Crystal record: Ca2Cd2ZnTe5 (R3m)

Ca2Cd2ZnTe5 was derived from Mg2Cd2ZnTe5 (R3m; itself made from CdTe by substitution) by replacing Mg by Ca.

Structure relaxed by HSE06 in a DFT program. Relaxed separately: r2SCAN, the machine-learned potential PET-OMat-S+D3(BJ) and PBEsol.

Computing times, on virtual CPUs of a shared Intel Xeon server
Method | k-points | One run
HSE06 | 3×3×3 | 4.2 min on 2 CPUs
PBEsol | 6×6×6 | 4.3 min on 1 CPU
r2SCAN | 6×6×6 | 4.2 min on 2 CPUs
HISS+SOC | 4×4×4 | 10 min on 16 CPUs
PET-OMat-S+D3(BJ) | n/a | under 1 s on 1 CPU
One run is the wall time to compute the 10-atom cell from scratch, at fixed geometry with those k-points, plus any analysis of its bands, orbitals and charges, which differs between methods. Semilocal runs correct the energies, forces and stresses of HSE06 for a coarse k-mesh, and a single run's time leaves them out.

Spin-orbit coupling is left out of the properties listed below, though the crystal holds Te. The HSE06 k-mesh is coarse, which can put its gap about 0.1 eV off.

data_Ca2Cd2ZnTe5
_symmetry_space_group_name_H-M 'R3m'
_symmetry_Int_Tables_number 160
_cell_length_a 4.681
_cell_length_b 4.681
_cell_length_c 59.202
_cell_angle_alpha 90
_cell_angle_beta 90
_cell_angle_gamma 120
loop_
_atom_site_label
_atom_site_fract_x
_atom_site_fract_y
_atom_site_fract_z
Ca1 0 0 0.4037
Ca2 0 0 0.599
Zn1 0 0 0.8026
Cd1 0 0 0.0009
Cd2 0 0 0.1961
Te1 0 0 0.0487
Te2 0 0 0.4562
Te3 0 0 0.8474
Te4 0 0 0.244
Te5 0 0 0.6514

Ca has 4 Te at 2.99 to 3.11 Å; Zn has 4 Te at 2.65 to 2.81 Å; Cd has 4 Te at 2.83 to 2.87 Å.

Property | HSE06 | r2SCAN | PET-OMat-S+D3(BJ) | PBEsol
Band gap (eV) | 1.81 | 1.41 | n/a | 0.94
Formation energy (eV/atom) | −0.943 | −0.937 | −0.704 | −0.715
Volume per atom (Å³) | 37.44 | 37.20 | 36.39 | 36.03
Harmonic-mean electron mass (m_e) | n/a | 0.149 | n/a | 0.115
Harmonic-mean hole mass (m_e) | n/a | 0.43 | n/a | 0.37
Highest TO phonon at Γ (cm⁻¹) | 230 | 232 | 237 | 230

In HSE06 the gap is direct.

At 0 K, HSE06 finds no imaginary vibration at the zone centre, though PBEsol finds a vibration that is very soft or unstable.